Relaxed structures: InGa3Al4Se8

One point defect at a time was put into InGa3Al4Se8: Ga vacancy (site 3 of 3); Ga-on-Se antisite (site 5 of 8). The perfect cell has 48 atoms. Its lattice was held, and the atoms relaxed.

InGa3Al4Se8 (P3m1), relaxed in r2SCAN+D4:
{"group": "P3m1", "cell": {"a": 3.781, "c": 32.887}, "sites": [["Al", "1a", 0, 0, 0.0386], ["Al", "1a", 0, 0, 0.5447], ["Al", "1b", "1/3", "2/3", 0.2854], ["Al", "1c", "2/3", "1/3", 0.716], ["Ga", "1a", 0, 0, 0.963], ["Ga", "1b", "1/3", "2/3", 0.2098], ["Ga", "1c", "2/3", "1/3", 0.7915], ["In", "1a", 0, 0, 0.4639], ["Se", "1a", 0, 0, 0.1746], ["Se", "1a", 0, 0, 0.3192], ["Se", "1a", 0, 0, 0.6818], ["Se", "1a", 0, 0, 0.8264], ["Se", "1b", "1/3", "2/3", 0.4211], ["Se", "1b", "1/3", "2/3", 0.5787], ["Se", "1c", "2/3", "1/3", 0.0724], ["Se", "1c", "2/3", "1/3", 0.9279]]}

A neutral Ga vacancy (site 3 of 3) in InGa3Al4Se8 (P3m1), 48-atom cell, relaxed in r2SCAN+D3(BJ):
47
Lattice="5.6654 -3.2709 0 0 6.5418 0 0 0 32.717" pbc="T T T"
Se 1.233 0.709 1.446
Al 3.536 -0.232 1.512
Al 1.569 3.174 1.512
Se 5.34 0.943 2.448
Se 3.489 4.149 2.448
Se 5.427 3.131 5.549
Se 3.532 -0.138 5.564
Se 1.649 3.124 5.564
Ga 5.423 -1.238 6.709
Ga 3.545 2.044 6.715
Ga 1.642 5.311 6.709
Al 5.423 -1.232 9.198
Al 3.542 2.042 9.202
Al 1.647 5.308 9.198
Se 3.536 -0.141 10.315
Se 1.649 3.129 10.315
Se 5.429 3.132 10.321
Se 5.506 -1.185 13.738
Se 3.618 2.086 13.738
Se 1.729 5.357 13.738
In 3.618 -0.094 15.147
In 1.73 3.176 15.147
In 5.507 3.176 15.147
Al 3.63 -0.087 17.811
Al 1.742 3.183 17.811
Al 5.519 3.183 17.811
Se 5.519 -1.177 18.936
Se 3.631 2.093 18.937
Se 1.742 5.364 18.936
Se 0.324 0.184 22.48
Se 4.098 0.184 22.484
Se 2.21 3.453 22.484
Al 4.102 -1.998 23.607
Al 2.211 1.274 23.613
Al 0.323 4.547 23.607
Ga 4.111 -1.993 26.094
Ga 2.219 1.278 26.103
Ga 0.332 4.552 26.094
Se 4.113 0.186 27.249
Se 2.22 3.465 27.249
Se 0.33 0.188 27.255
Se 2.342 1.349 30.459
Se 4.266 -2.007 30.777
Se 0.397 4.694 30.777
Al 0.606 0.347 31.793
Ga 4.124 0.252 31.816
Ga 2.282 3.441 31.816

A neutral Ga vacancy (site 3 of 3) in InGa3Al4Se8 (P3m1), 48-atom cell, relaxed in rVV10:
47
Lattice="5.7861 -3.3406 0 0 6.6812 0 0 0 32.5759" pbc="T T T"
Al 3.619 -0.223 1.545
Se 1.27 0.73 1.481
Al 1.619 3.241 1.545
Se 5.47 0.976 2.477
Se 3.582 4.245 2.477
Se 3.597 -0.144 5.492
Se 1.676 3.183 5.492
Se 5.534 3.192 5.47
Ga 5.53 -1.272 6.664
Ga 3.613 2.083 6.673
Ga 1.666 5.42 6.664
Al 5.529 -1.263 9.185
Al 3.611 2.082 9.191
Al 1.673 5.416 9.185
Se 3.602 -0.149 10.317
Se 1.675 3.19 10.317
Se 5.537 3.194 10.325
Se 5.605 -1.221 13.621
Se 3.676 2.12 13.621
Se 1.748 5.46 13.621
In 3.677 -0.107 15.056
In 1.748 3.233 15.056
In 5.605 3.233 15.055
Al 3.691 -0.099 17.756
Al 1.763 3.242 17.756
Al 5.62 3.242 17.756
Se 5.62 -1.212 18.896
Se 3.692 2.129 18.896
Se 1.763 5.469 18.896
Se 0.342 0.195 22.34
Se 4.196 0.194 22.344
Se 2.269 3.533 22.344
Al 4.201 -2.034 23.483
Al 2.27 1.308 23.489
Al 0.342 4.651 23.483
Ga 4.209 -2.029 26.004
Ga 2.278 1.312 26.013
Ga 0.35 4.656 26.004
Se 0.348 0.198 27.196
Se 4.213 0.196 27.189
Se 2.279 3.547 27.189
Se 2.4 1.383 30.282
Se 4.383 -2.043 30.59
Se 0.424 4.813 30.59
Al 0.629 0.361 31.617
Ga 4.233 0.266 31.674
Ga 2.349 3.528 31.674

A neutral Ga vacancy (site 3 of 3) in InGa3Al4Se8 (P3m1), 48-atom cell, relaxed in r2SCAN+D4:
47
Lattice="5.6719 -3.2747 0 0 6.5493 0 0 0 32.8869" pbc="T T T"
Se 1.234 0.71 1.445
Al 3.538 -0.234 1.515
Al 1.569 3.177 1.515
Se 5.343 0.939 2.452
Se 3.487 4.154 2.452
Se 3.539 -0.137 5.6
Se 1.653 3.129 5.6
Se 5.435 3.135 5.585
Ga 5.432 -1.238 6.744
Ga 3.551 2.047 6.75
Ga 1.647 5.319 6.744
Al 5.429 -1.234 9.234
Al 3.545 2.044 9.237
Al 1.649 5.314 9.234
Se 3.54 -0.141 10.35
Se 1.65 3.132 10.35
Se 5.435 3.135 10.355
Se 5.518 -1.183 13.822
Se 3.627 2.091 13.823
Se 1.736 5.366 13.822
In 3.627 -0.092 15.23
In 1.737 3.183 15.23
In 5.518 3.183 15.229
Al 3.638 -0.086 17.895
Al 1.747 3.189 17.895
Al 5.528 3.189 17.895
Se 5.529 -1.177 19.019
Se 3.638 2.098 19.019
Se 1.747 5.372 19.019
Se 0.322 0.183 22.618
Se 4.1 0.182 22.621
Se 2.21 3.455 22.621
Al 4.104 -2.002 23.743
Al 2.211 1.274 23.749
Al 0.321 4.551 23.743
Ga 4.112 -1.997 26.231
Ga 2.218 1.278 26.239
Ga 0.329 4.555 26.231
Se 0.327 0.186 27.391
Se 4.114 0.184 27.384
Se 2.219 3.467 27.384
Se 2.343 1.35 30.628
Se 4.27 -2.011 30.949
Se 0.396 4.699 30.949
Al 0.606 0.347 31.961
Ga 4.126 0.251 31.986
Ga 2.283 3.443 31.986

A neutral Ga-on-Se antisite (site 5 of 8) in InGa3Al4Se8 (P3m1), 48-atom cell, spin-polarized, relaxed in r2SCAN+D3(BJ):
{"group": "P31m", "cell": {"a": 6.542, "c": 32.717}, "sites": [["Al", "1a", 0, 0, 0.0396], ["Al", "1a", 0, 0, 0.5439], ["Al", "2b", "1/3", "2/3", 0.0408], ["Al", "2b", "1/3", "2/3", 0.5437], ["Al", "3c", 0, 0.3471, 0.2838], ["Al", "3c", 0, 0.6667, 0.7159], ["Ga", "1a", 0, 0, 0.1921], ["Ga", "1a", 0, 0, 0.9639], ["Ga", "2b", "1/3", "2/3", 0.9647], ["Ga", "3c", 0, 0.3634, 0.2077], ["Ga", "3c", 0, 0.6667, 0.7918], ["In", "1a", 0, 0, 0.4627], ["In", "2b", "1/3", "2/3", 0.4624], ["Se", "1a", 0, 0, 0.3132], ["Se", "1a", 0, 0, 0.6815], ["Se", "1a", 0, 0, 0.827], ["Se", "2b", "1/3", "2/3", 0.1699], ["Se", "2b", "1/3", "2/3", 0.3202], ["Se", "2b", "1/3", "2/3", 0.6815], ["Se", "2b", "1/3", "2/3", 0.827], ["Se", "3c", 0, 0.3327, 0.4195], ["Se", "3c", 0, 0.3336, 0.5781], ["Se", "3c", 0, 0.6656, 0.9291], ["Se", "3c", 0, 0.6692, 0.0745]]}

A neutral Ga-on-Se antisite (site 5 of 8) in InGa3Al4Se8 (P3m1), 48-atom cell, spin-polarized, relaxed in rVV10:
{"group": "P31m", "cell": {"a": 6.681, "c": 32.576}, "sites": [["Al", "1a", 0, 0, 0.0403], ["Al", "1a", 0, 0, 0.5449], ["Al", "2b", "1/3", "2/3", 0.042], ["Al", "2b", "1/3", "2/3", 0.5448], ["Al", "3c", 0, 0.341, 0.2843], ["Al", "3c", 0, 0.6667, 0.7152], ["Ga", "1a", 0, 0, 0.183], ["Ga", "1a", 0, 0, 0.9634], ["Ga", "2b", "1/3", "2/3", 0.9646], ["Ga", "3c", 0, 0.3523, 0.2066], ["Ga", "3c", 0, 0.6667, 0.7924], ["In", "1a", 0, 0, 0.4622], ["In", "2b", "1/3", "2/3", 0.4621], ["Se", "1a", 0, 0, 0.3166], ["Se", "1a", 0, 0, 0.6803], ["Se", "1a", 0, 0, 0.8287], ["Se", "2b", "1/3", "2/3", 0.1692], ["Se", "2b", "1/3", "2/3", 0.3205], ["Se", "2b", "1/3", "2/3", 0.6803], ["Se", "2b", "1/3", "2/3", 0.8287], ["Se", "3c", 0, 0.333, 0.4182], ["Se", "3c", 0, 0.3335, 0.5797], ["Se", "3c", 0, 0.6651, 0.9278], ["Se", "3c", 0, 0.6703, 0.0761]]}

A neutral Ga-on-Se antisite (site 5 of 8) in InGa3Al4Se8 (P3m1), 48-atom cell, spin-polarized, relaxed in r2SCAN+D4:
{"group": "P31m", "cell": {"a": 6.549, "c": 32.887}, "sites": [["Al", "1a", 0, 0, 0.0394], ["Al", "1a", 0, 0, 0.5437], ["Al", "2b", "1/3", "2/3", 0.0405], ["Al", "2b", "1/3", "2/3", 0.5436], ["Al", "3c", 0, 0.347, 0.2834], ["Al", "3c", 0, 0.6667, 0.7163], ["Ga", "1a", 0, 0, 0.1921], ["Ga", "1a", 0, 0, 0.964], ["Ga", "2b", "1/3", "2/3", 0.9648], ["Ga", "3c", 0, 0.3631, 0.2077], ["Ga", "3c", 0, 0.6667, 0.7918], ["In", "1a", 0, 0, 0.4628], ["In", "2b", "1/3", "2/3", 0.4626], ["Se", "1a", 0, 0, 0.3127], ["Se", "1a", 0, 0, 0.6821], ["Se", "1a", 0, 0, 0.8268], ["Se", "2b", "1/3", "2/3", 0.1701], ["Se", "2b", "1/3", "2/3", 0.3197], ["Se", "2b", "1/3", "2/3", 0.6822], ["Se", "2b", "1/3", "2/3", 0.8268], ["Se", "3c", 0, 0.3328, 0.42], ["Se", "3c", 0, 0.3335, 0.5777], ["Se", "3c", 0, 0.6656, 0.9294], ["Se", "3c", 0, 0.669, 0.074]]}
